Relaxed structures: In4P3As

In In4P3As, one In atom in 16 (site 1 of 8) was replaced by Si, Fe or Zn. All runs used one cell of 32 atoms, in which the atoms and the lattice relaxed.

Si substituting for In (site 1 of 8) in In4P3As (Pm), 1 in 16, spin-polarized, relaxed in r2SCAN:
32
Lattice="7.3054 4.1848 0.0009 -7.3054 4.1848 -0.0009 0.0018 4.1848 13.6441" pbc="T T T"
In 1.171 6.277 0.014
P 1.231 2.092 2.544
As 4.942 4.038 2.619
As -2.364 4.332 2.618
P 1.043 6.277 2.628
In -1.144 2.092 3.395
In -4.919 4.181 3.423
In 2.386 4.188 3.424
Si -1.127 6.277 3.355
As -1.18 6.277 5.764
P 2.421 4.176 5.984
As 6.113 6.277 6.006
P 2.421 8.379 5.984
In -2.481 4.208 6.799
In 1.261 6.277 6.828
In -2.481 8.347 6.799
In -6.036 6.277 6.884
P 1.204 6.277 9.395
P -2.454 8.346 9.369
P 4.852 8.394 9.37
P 1.224 10.462 9.427
In -1.229 10.462 10.158
In -1.22 6.277 10.253
In -4.872 8.372 10.257
In 2.434 8.368 10.258
P -1.21 10.462 12.722
P -1.213 6.277 12.817
P -4.867 8.358 12.831
P 2.439 8.382 12.831
In 1.222 6.277 13.63
In 4.885 8.338 13.603
In -2.421 8.401 13.602

Si substituting for In (site 1 of 8) in In4P3As (Pm), 1 in 16, spin-polarized, relaxed in PBEsol:
32
Lattice="7.2761 4.1674 0.0007 -7.2761 4.1674 -0.0007 0.0014 4.1674 13.5609" pbc="T T T"
In 1.165 6.251 0.008
P 1.227 2.084 2.525
As 4.917 4.025 2.603
As -2.359 4.31 2.603
P 1.047 6.251 2.608
Si -1.123 6.251 3.331
In -1.136 2.084 3.374
In -4.904 4.165 3.403
In 2.372 4.17 3.404
As -1.171 6.251 5.736
P 2.41 4.159 5.95
As 6.089 6.251 5.975
P 2.41 8.343 5.95
In -2.473 4.192 6.758
In -6.009 6.251 6.846
In 1.259 6.251 6.792
In -2.473 8.31 6.758
P 1.198 6.251 9.345
P -2.446 8.309 9.315
P 4.83 8.361 9.316
P 1.219 10.418 9.375
In -1.226 10.418 10.085
In -1.216 6.251 10.19
In -4.852 8.337 10.193
In 2.424 8.333 10.193
P -1.204 10.418 12.639
P -1.208 6.251 12.742
P -4.846 8.322 12.754
P 2.43 8.348 12.755
In 1.218 6.251 13.539
In 4.866 8.302 13.515
In -2.41 8.367 13.514

Fe substituting for In (site 1 of 8) in In4P3As (Pm), 1 in 16, spin-polarized, relaxed in r2SCAN:
32
Lattice="7.2491 4.182 -0.0013 -7.2491 4.182 0.0013 -0.0025 4.182 13.7306" pbc="T T T"
In 1.212 2.091 0.002
In 1.192 6.273 0.028
P 1.216 2.091 2.562
As 4.886 4.053 2.602
As -2.363 4.311 2.604
P 1.108 6.273 2.611
In -1.186 2.091 3.395
In 2.378 4.187 3.45
Fe -1.126 6.273 3.4
In -4.871 4.177 3.451
As -1.2 6.273 5.837
P 2.403 4.186 6.016
As 6.042 6.273 6.018
P 2.403 8.36 6.016
In -2.454 4.209 6.883
In -5.999 6.273 6.899
In 1.219 6.273 6.89
In -2.454 8.337 6.883
P -2.428 8.352 9.448
P 4.821 8.376 9.446
P 1.205 6.273 9.456
P 1.219 10.455 9.453
In -1.209 6.273 10.314
In -4.839 8.362 10.319
In 2.41 8.366 10.318
In -1.207 10.455 10.261
P -1.199 10.455 12.821
P -1.208 6.273 12.877
P -4.843 8.357 12.886
P 2.407 8.371 12.884
In 4.835 8.347 13.694
In -2.414 8.381 13.696

Fe substituting for In (site 1 of 8) in In4P3As (Pm), 1 in 16, spin-polarized, relaxed in PBEsol (doubtful):
32
Lattice="7.1787 4.1406 -0.0022 -7.1787 4.1406 0.0022 -0.0042 4.1406 13.7044" pbc="T T T"
In 1.203 2.07 0.005
In 1.174 6.211 0.043
P 1.213 2.07 2.553
As 4.88 3.94 2.603
As -2.299 4.342 2.605
P 1.002 6.211 2.608
In -1.176 2.07 3.389
In -4.827 4.117 3.445
In 2.352 4.164 3.442
Fe -1.109 6.211 3.399
As -1.183 6.211 5.736
P 2.379 4.148 5.996
As 5.976 6.211 5.999
P 2.379 8.273 5.996
In -2.425 4.191 6.882
In -5.939 6.211 6.885
In 1.191 6.211 6.89
In -2.425 8.231 6.882
P 1.192 6.211 9.44
P -2.408 8.266 9.429
P 4.771 8.296 9.427
P 1.209 10.351 9.426
In -1.195 10.351 10.236
In -1.198 6.211 10.311
In -4.795 8.278 10.312
In 2.384 8.284 10.31
P -1.186 10.351 12.78
P -1.199 6.211 12.86
P -4.796 8.271 12.864
P 2.383 8.292 12.862
In -2.389 8.305 13.681
In 4.79 8.257 13.679

Zn substituting for In (site 1 of 8) in In4P3As (Pm), 1 in 16, relaxed in r2SCAN:
32
Lattice="7.2667 4.1534 0.0001 -7.2667 4.1534 -0.0001 0.0003 4.1534 13.7796" pbc="T T T"
In 1.212 2.077 0.007
In 1.199 6.23 0.046
P 1.216 2.077 2.575
As 4.884 4.025 2.595
As -2.383 4.281 2.594
P 1.124 6.23 2.607
In -1.194 2.077 3.394
In -4.87 4.129 3.449
In 2.396 4.178 3.45
Zn -1.093 6.23 3.428
As -1.187 6.23 5.881
P 2.418 4.163 6.027
As 6.065 6.23 6.021
P 2.418 8.297 6.027
In -2.464 4.196 6.925
In -6.01 6.23 6.917
In 1.21 6.23 6.929
In -2.464 8.265 6.925
P 1.205 6.23 9.49
P -2.445 8.3 9.485
P 4.821 8.314 9.485
P 1.213 10.383 9.476
In -1.208 6.23 10.349
In -1.206 10.383 10.314
In -4.854 8.305 10.363
In 2.412 8.308 10.363
P -1.202 6.23 12.911
P -4.849 8.299 12.922
P 2.418 8.314 12.922
P -1.19 10.383 12.871
In -2.426 8.32 13.752
In 4.841 8.293 13.753

Zn substituting for In (site 1 of 8) in In4P3As (Pm), 1 in 16, relaxed in PBEsol:
32
Lattice="7.2336 4.1314 -0.0005 -7.2336 4.1314 0.0005 -0.0009 4.1314 13.7091" pbc="T T T"
In 1.207 2.066 0.009
In 1.194 6.197 0.045
P 1.209 2.066 2.563
As 4.863 3.992 2.584
As -2.37 4.27 2.584
P 1.118 6.197 2.594
In -1.194 2.066 3.369
In -4.848 4.107 3.432
In 2.385 4.156 3.431
Zn -1.08 6.197 3.407
As -1.181 6.197 5.842
P 2.406 4.143 5.995
As 6.035 6.197 5.986
P 2.406 8.251 5.995
In -2.456 4.175 6.892
In -5.983 6.197 6.881
In 1.202 6.197 6.898
In -2.456 8.219 6.892
P 1.197 6.197 9.444
P -2.437 8.255 9.438
P 4.797 8.271 9.438
P 1.206 10.328 9.427
In -1.203 6.197 10.299
In -4.834 8.261 10.312
In 2.4 8.265 10.311
In -1.201 10.328 10.258
P -1.197 6.197 12.848
P -1.183 10.328 12.804
P -4.827 8.255 12.858
P 2.406 8.27 12.857
In 4.818 8.248 13.681
In -2.416 8.277 13.682
